Trigonal SrAg2Zn from first principles

The starting structure is a calculated one from the Alexandria database (agm003168165).

Method
The geometry is from r2SCAN (our DFT code, 500 eV cutoff) under symmetry constraints. Values from the hybrid HSE06 (our DFT code) follow a separate relaxation.

Computing times, on virtual CPUs of a shared AMD EPYC server
Method | k-points | One run
r2SCAN (our DFT code) | 10×10×10 | 59 s on 1 CPU
rMS-RPBEl (VASP) | 10×10×10 | not given
r2SCAN+SOC (our DFT code) | 10×10×10 | 92 s on 4 CPUs
HSE06 (our DFT code) | 8×8×8 | 46 s on 6 CPUs
One run is the wall time to compute the 4-atom cell from scratch, at fixed geometry with those k-points, plus any analysis of its bands, orbitals and charges, which differs between methods.

The plasma energy is the unscreened one, from the bands' slopes on the Fermi surface, which was sampled on a fine grid of its own, and not on the k-mesh. It is not the plasmon's energy, which is shifted by transitions between bands. Among metals that have been measured, Drude fits to optical data mostly come within 10% of such values for simple and noble metals. They are up to about 40% lower for transition metals and their compounds, and lower still for strongly correlated ones. The mean over directions is a root mean square, and can be far from the value in any one direction: here the values in the basal plane and along c differ by a factor of up to 1.9. The resistivity is only the part that phonons cause in a perfect, ordered crystal, by the Boltzmann equation with harmonic phonons and no thermal expansion. In tests, half of 74 compounds measured 1.1 to 2 times r2SCAN's value, or 1.2 to 2.1 times PBEsol's, in part from their defects. A quarter measured more, carbides often several times as much, and a few about a third less than was computed. The mean over directions is the inverse of the mean conductivity, and is near a polycrystal's value. HSE06 tends to make a metal's bands too wide and its moments too large, so a GGA is often nearer to measurement.

Structure
The crystal is trigonal (R3m). Its primitive cell in POSCAR format:
SrAg2Zn
1.0
4.5814 0 0
-2.2907 -3.9676 0
0 2.6451 -5.3627
Zn Sr Ag
1 1 2
Direct
0.8008 0.6015 0.4023
0.9999 0.9999 0.9998
0.1992 0.3985 0.5977
0.48 0.9599 0.4399

Stability
At 0 K, r2SCAN finds no imaginary vibration in a supercell of 256 atoms.

Properties
Formation energy (eV/atom): r2SCAN gives −0.193, HSE06 gives −0.182
Volume per atom (Å³): r2SCAN gives 24.37, HSE06 gives 25.27
Resistivity from phonons at 300 K (mean over directions), in μΩ cm: r2SCAN gives 15.3
Drude plasma energy (mean over directions), in eV: r2SCAN gives 5.76

It has no band gap in r2SCAN. It has none in HSE06 either.